Computed properties of Sc5Co4Ni (P4/mmm)

The starting structure is a calculated one from the Open Quantum Materials Database.

Method
Structure relaxed by r2SCAN in our DFT code. Also run on that structure: PBEsol+SOC (VASP). Relaxed separately: the hybrid HSE06 (our DFT code) and PBEsol (our DFT code).

Computing times, on virtual CPUs of a shared AMD EPYC server
Method | k-points | One run
r2SCAN (our DFT code) | 11×11×2 | 1.9 min on 1 CPU
PBEsol (our DFT code) | 11×11×2 | 63 s on 1 CPU
PBEsol+SOC (VASP) | 11×11×2 | not given
r2SCAN (our DFT code, second run) | 11×11×2 | 1.8 min on 2 CPUs
rMS-RPBEl (VASP) | 11×11×2 | not given
HISS (our DFT code) | 10×10×2 | 2.3 min on 12 CPUs
HSE06 (our DFT code) | 10×10×2 | 88 s on 12 CPUs
PBEsol+DMFT (w2dynamics) | 12×12×2 | not given
One run is the wall time to compute the 10-atom cell from scratch, at fixed geometry with those k-points, plus any analysis of its bands, orbitals and charges, which differs between methods. DMFT's k-points and times are for primitive cells, which can have fewer atoms, and one run covers its bands and all the iterations of its loop.

r2SCAN tends to overstate a metal's moments. HSE06 tends to make a metal's bands too wide and its moments too large, so a GGA is often nearer to measurement. The density of states is a broadened average over interpolated bands, and can be 20% or more from the value at the Fermi level itself. Bulk Sc5Co4Ni was computed with parallel spins. At its relaxed geometry under PBEsol, one antiparallel start ends within 15 meV per magnetic atom, so the true order is left open. That test may not hold for r2SCAN, which finds much larger moments.

Properties
Formation energy (eV/atom): r2SCAN gives −0.368, HSE06 gives −0.509, PBEsol gives −0.389
Spin moment per atom (μB): r2SCAN gives 0.12, HSE06 gives 0.14, PBEsol gives 0.04, PBEsol+SOC gives 0.10
Volume per atom (Å³): r2SCAN gives 15.51, HSE06 gives 16.43, PBEsol gives 14.64
Bulk modulus (GPa): PBEsol gives 124
Density of states at E_F (states/eV per atom): r2SCAN gives 0.38, HSE06 gives 0.34, PBEsol gives 0.58, PBEsol+SOC gives 0.53
Highest phonon at Γ (cm⁻¹): r2SCAN gives 304, HSE06 gives 278, PBEsol gives 311

It has no band gap in r2SCAN. It has none in HISS or HSE06 either. Dynamical mean-field theory (PBEsol+DMFT in w2dynamics; U = 7.3 eV and J = 0.88 eV on Co d; U = 8.5 eV and J = 0.93 eV on Ni d) describes the paramagnet at 600 K. Such results depend on U and J. The paramagnet is a Fermi liquid. It has a mass enhancement of 1.5 and no large unscreened d moment.

Stability
At 0 K, r2SCAN finds no imaginary vibration at the zone centre.

Structure
The crystal is tetragonal, P4/mmm (No. 123), with a = 3.151 Å, c = 15.621 Å. Its sites are Sc 1a (0, 0, 0), 2g (0, 0, 0.1997), 2g (0, 0, 0.3987); Co 2h (1/2, 1/2, 0.1006), 2h (1/2, 1/2, 0.3026); Ni 1d (1/2, 1/2, 1/2).